Relaxed structures: ZnSiP2

Films of ZnSiP2 with (110) faces were cut to different thicknesses. Each has the bulk's composition, and bare surfaces. The in-plane lattice was held at the bulk's, and all atoms relaxed.

The (110) surface of ZnSiP2 (I-42d), 3.8 Å film, relaxed in r2SCAN (VASP):
8
Lattice="6.4625 0.0074 0 -2.0027 6.1444 0 0 0 15.0063" pbc="T T F"
P 1.024 3.999 6.136
P 5.223 0.843 6.623
Si 1.342 5.884 7.114
Zn -0.786 3.111 7.282
Zn 2.445 3.115 7.724
Si -1.889 5.881 7.893
P 1.991 0.84 8.383
P 4.256 4.003 8.87

The (110) surface of ZnSiP2 (I-42d), 3.8 Å film, relaxed in PBEsol (VASP):
8
Lattice="6.4521 0 0 -2.0065 6.1322 0 0 0 15.0063" pbc="T T F"
P 1.004 3.979 6.125
P 5.222 0.847 6.602
Si 1.346 5.863 7.13
Zn -0.796 3.11 7.295
Zn 2.43 3.11 7.711
Si -1.88 5.863 7.876
P 1.996 0.846 8.404
P 4.23 3.979 8.881

The (110) surface of ZnSiP2 (I-42d), 5.7 Å film, relaxed in r2SCAN (VASP):
12
Lattice="6.4625 0.0074 0 -2.0027 6.1444 0 0 0 16.9001" pbc="T T F"
P 1.149 3.897 6.221
P 5.354 0.639 6.504
Zn -0.868 2.965 6.907
Si 1.349 5.9 6.913
P 2.018 0.869 8.287
Si 6.356 0.085 8.45
Zn 1.981 3.257 8.45
P 4.262 3.963 8.614
Si -0.728 3.035 9.987
Zn 1.372 6.054 9.993
P 5.518 0.865 10.397
P 1.113 3.848 10.68

The (110) surface of ZnSiP2 (I-42d), 5.7 Å film, relaxed in PBEsol (VASP):
12
Lattice="6.4521 0 0 -2.0065 6.1322 0 0 0 16.9001" pbc="T T F"
P 1.147 3.871 6.222
P 5.355 0.63 6.488
Zn -0.861 2.948 6.936
Si 1.343 5.882 6.938
P 2.01 0.885 8.299
Si 6.335 0.085 8.45
Zn 1.946 3.267 8.45
P 4.229 3.946 8.601
Si -0.727 3.026 9.962
Zn 1.376 6.034 9.964
P 5.512 0.847 10.412
P 1.124 3.839 10.679

The (110) surface of ZnSiP2 (I-42d), 7.6 Å film, relaxed in r2SCAN (VASP):
16
Lattice="6.4625 0.0074 0 -2.0027 6.1444 0 0 0 18.794" pbc="T T F"
P 1.204 3.923 6.183
P 5.353 0.659 6.488
Zn -0.774 2.97 6.919
Si 1.381 5.887 7.001
Zn 2.129 3.233 8.309
Si 6.376 0.067 8.385
P 2.043 0.84 8.388
P 4.361 3.959 8.547
P 5.362 0.887 10.247
Si 5.374 3.139 10.409
P 1.042 3.913 10.406
Zn 3.13 0.16 10.485
Si 2.383 2.815 11.793
Zn -1.775 6.043 11.875
P 4.351 3.731 12.306
P 2.205 0.851 12.611

The (110) surface of ZnSiP2 (I-42d), 7.6 Å film, relaxed in PBEsol (VASP):
16
Lattice="6.4521 0 0 -2.0065 6.1322 0 0 0 18.794" pbc="T T F"
P 1.206 3.902 6.182
P 5.35 0.653 6.48
Zn -0.756 2.958 6.953
Si 1.379 5.868 7.037
Zn 2.104 3.235 8.31
Si 6.358 0.06 8.389
P 2.036 0.851 8.413
P 4.336 3.936 8.542
P 5.339 0.87 10.252
Si 5.354 3.126 10.405
P 1.032 3.917 10.381
Zn 3.107 0.169 10.484
Si 2.382 2.802 11.757
Zn -1.759 6.024 11.841
P 4.347 3.719 12.314
P 2.21 0.836 12.612

The (110) surface of ZnSiP2 (I-42d), 9.5 Å film, relaxed in r2SCAN (VASP):
20
Lattice="6.4625 0.0074 0 -2.0027 6.1444 0 0 0 20.6878" pbc="T T F"
P 1.233 3.888 6.15
P 5.37 0.647 6.542
Zn -0.747 2.97 6.911
Si 1.398 5.843 6.984
Zn 2.12 3.202 8.311
Si 6.387 0.058 8.443
P 2.055 0.817 8.352
P 4.354 3.951 8.518
Zn 3.151 0.062 10.344
P 5.383 0.876 10.319
Si 5.383 3.137 10.344
P 1.069 3.832 10.368
Si 2.159 3.132 12.245
P 4.289 3.861 12.17
P 2.092 0.869 12.335
Zn 6.308 0.073 12.377
Si 1.571 6.082 13.704
Zn -0.825 2.863 13.777
P 1.283 3.915 14.146
P 5.381 0.702 14.538

The (110) surface of ZnSiP2 (I-42d), 9.5 Å film, relaxed in PBEsol (VASP):
20
Lattice="6.4521 0 0 -2.0065 6.1322 0 0 0 20.6878" pbc="T T F"
P 1.237 3.871 6.146
P 5.372 0.647 6.547
Zn -0.728 2.967 6.944
Si 1.398 5.824 7.023
Zn 2.103 3.203 8.3
P 2.054 0.829 8.379
Si 6.374 0.058 8.46
P 4.33 3.937 8.513
Zn 3.151 0.055 10.344
P 5.368 0.864 10.339
Si 5.363 3.129 10.344
P 1.064 3.828 10.349
Si 2.143 3.122 12.228
P 4.274 3.859 12.175
P 2.073 0.856 12.309
Zn 6.285 0.072 12.388
Zn -0.823 2.836 13.744
Si 1.568 6.058 13.665
P 1.272 3.891 14.141
P 5.381 0.686 14.542
